Relaxed structures: Mo2C

Films of Mo2C with (010) faces were cut to different thicknesses. Each has the bulk's composition, and bare surfaces. The in-plane lattice was held at the bulk's, and all atoms relaxed.

The (010) surface of Mo2C (Pnnm), 5.2 Å film, relaxed in r2SCAN:
6
Lattice="3.0173 0 0 0 4.6964 0 0 0 17.228" pbc="T T F"
Mo 0 3.589 6.747
C 1.509 2.32 7.165
Mo 0 1.136 8.097
Mo 1.509 3.484 9.131
C 0 4.669 10.063
Mo 1.509 1.24 10.481

The (010) surface of Mo2C (Pnnm), 5.2 Å film, relaxed in PBEsol:
6
Lattice="2.9998 0 0 0 4.6789 0 0 0 17.228" pbc="T T F"
Mo 0 3.576 6.758
C 1.5 2.309 7.178
Mo 0 1.134 8.106
Mo 1.5 3.473 9.122
C 0 4.648 10.05
Mo 1.5 1.237 10.47

The (010) surface of Mo2C (Pnnm), 7.8 Å film, relaxed in r2SCAN:
9
Lattice="3.0173 0 0 0 4.6964 0 0 0 19.8317" pbc="T T F"
Mo 0 3.577 6.719
C 1.509 2.318 7.178
Mo 0 1.085 8.069
Mo 1.509 3.471 9.118
C 0 0 9.916
Mo 1.509 1.225 10.713
Mo 0 3.611 11.763
C 1.509 2.379 12.653
Mo 0 1.119 13.113

The (010) surface of Mo2C (Pnnm), 7.8 Å film, relaxed in PBEsol:
9
Lattice="2.9998 0 0 0 4.6789 0 0 0 19.8317" pbc="T T F"
Mo 0 3.574 6.743
C 1.5 2.31 7.196
Mo 0 1.099 8.093
Mo 1.5 3.465 9.117
C 0 0 9.916
Mo 1.5 1.214 10.715
Mo 0 3.58 11.739
C 1.5 2.369 12.636
Mo 0 1.105 13.089

The (010) surface of Mo2C (Pnnm), 10.4 Å film, relaxed in r2SCAN:
12
Lattice="3.0173 0 0 0 4.6964 0 0 0 22.4354" pbc="T T F"
Mo 0 3.586 6.712
C 1.509 2.322 7.165
Mo 0 1.108 8.078
Mo 1.509 3.491 9.1
C 0 0.004 9.902
Mo 1.509 1.23 10.705
Mo 0 3.578 11.731
C 1.509 2.353 12.533
Mo 0 1.143 13.336
Mo 1.509 3.456 14.358
C 0 4.67 15.271
Mo 1.509 1.238 15.724

The (010) surface of Mo2C (Pnnm), 10.4 Å film, relaxed in PBEsol:
12
Lattice="2.9998 0 0 0 4.6789 0 0 0 22.4354" pbc="T T F"
Mo 0 3.576 6.744
C 1.5 2.31 7.194
Mo 0 1.115 8.111
Mo 1.5 3.479 9.111
C 0 0.001 9.914
Mo 1.5 1.217 10.712
Mo 0 3.556 11.723
C 1.5 2.34 12.522
Mo 0 1.139 13.325
Mo 1.5 3.455 14.324
C 0 4.649 15.241
Mo 1.5 1.237 15.691

The (010) surface of Mo2C (Pnnm), 13.0 Å film, relaxed in r2SCAN:
15
Lattice="3.0173 0 0 0 4.6964 0 0 0 25.0391" pbc="T T F"
Mo 0 3.577 6.701
C 1.509 2.311 7.148
Mo 0 1.102 8.065
Mo 1.509 3.483 9.086
C 0 0 9.891
Mo 1.509 1.216 10.707
Mo 0 3.566 11.713
C 1.509 2.348 12.52
Mo 0 1.131 13.326
Mo 1.509 3.48 14.332
C 0 0 15.148
Mo 1.509 1.213 15.953
Mo 0 3.595 16.974
C 1.509 2.385 17.891
Mo 0 1.119 18.338

The (010) surface of Mo2C (Pnnm), 13.0 Å film, relaxed in PBEsol:
15
Lattice="2.9998 0 0 0 4.6789 0 0 0 25.0391" pbc="T T F"
Mo 0 3.572 6.744
C 1.5 2.305 7.189
Mo 0 1.113 8.109
Mo 1.5 3.474 9.11
C 0 0.001 9.912
Mo 1.5 1.209 10.725
Mo 0 3.549 11.715
C 1.5 2.339 12.52
Mo 0 1.13 13.324
Mo 1.5 3.47 14.314
C 0 4.678 15.127
Mo 1.5 1.205 15.929
Mo 0 3.566 16.93
C 1.5 2.374 17.85
Mo 0 1.107 18.295
